Relaxed structures: LiNbO2

The amount of Ti in LiNbO2 was varied, by putting it in place of one Nb atom in cells of 32 and 16 atoms. In each cell the atoms and the lattice relaxed.

Ti substituting for Nb in LiNbO2 (P63/mmc), 12.5% Ti, relaxed in r2SCAN (VASP):
{"group": "P-6m2", "cell": {"a": 5.806, "c": 10.351}, "sites": [["Li", "2h", "1/3", "2/3", 0.2518], ["Li", "6n", 0.3301, 0.165, 0.2535], ["Nb", "1e", "2/3", "1/3", 0], ["Nb", "3j", 0.1667, 0.3334, 0], ["Nb", "3k", 0.0016, 0.5008, 0.5], ["O", "2g", 0, 0, 0.1272], ["O", "2i", "2/3", "1/3", 0.3726], ["O", "6n", 0.0004, 0.5002, 0.1273], ["O", "6n", 0.1647, 0.3295, 0.376], ["Ti", "1b", 0, 0, 0.5]]}

Ti substituting for Nb in LiNbO2 (P63/mmc), 12.5% Ti, relaxed in PBEsol (Quantum ESPRESSO):
{"group": "P-6m2", "cell": {"a": 5.785, "c": 10.322}, "sites": [["Li", "2h", "1/3", "2/3", 0.2521], ["Li", "6n", 0.3302, 0.1651, 0.2537], ["Nb", "1e", "2/3", "1/3", 0], ["Nb", "3j", 0.1667, 0.3334, 0], ["Nb", "3k", 0.0014, 0.5007, 0.5], ["O", "2g", 0, 0, 0.1267], ["O", "2i", "2/3", "1/3", 0.3732], ["O", "6n", 0.0003, 0.5001, 0.1269], ["O", "6n", 0.1646, 0.3293, 0.3766], ["Ti", "1b", 0, 0, 0.5]]}

Ti substituting for Nb in LiNbO2 (P63/mmc), 25% Ti, spin-polarized, relaxed in r2SCAN (VASP):
16
Lattice="2.8918 0 0 -1.4459 2.5044 0 0 0 20.6887" pbc="T T T"
Li 0 0 0.028
O 0 1.67 1.307
Nb 1.446 0.835 2.633
O 0 1.67 3.96
Li 0 0 5.238
O 1.446 0.835 6.532
Ti 0 1.67 7.758
O 1.446 0.835 8.985
Li 0 0 10.279
O 0 1.67 11.557
Nb 1.446 0.835 12.883
O 0 1.67 14.21
Li 0 0 15.488
O 1.446 0.835 16.775
Nb 0 1.67 18.103
O 1.446 0.835 19.431

Ti substituting for Nb in LiNbO2 (P63/mmc), 25% Ti, spin-polarized, relaxed in PBEsol (Quantum ESPRESSO):
16
Lattice="2.8812 0 0 -1.4406 2.4952 0 0 0 20.6257" pbc="T T T"
Li 0 0 0.028
O 0 1.663 1.303
Nb 1.441 0.832 2.624
O 0 1.663 3.939
Li 0 0 5.239
O 1.441 0.832 6.519
Ti 0 1.663 7.735
O 1.441 0.832 8.95
Li 0 0 10.23
O 0 1.663 11.53
Nb 1.441 0.832 12.845
O 0 1.663 14.166
Li 0 0 15.442
O 1.441 0.832 16.73
Nb 0 1.663 18.048
O 1.441 0.832 19.365
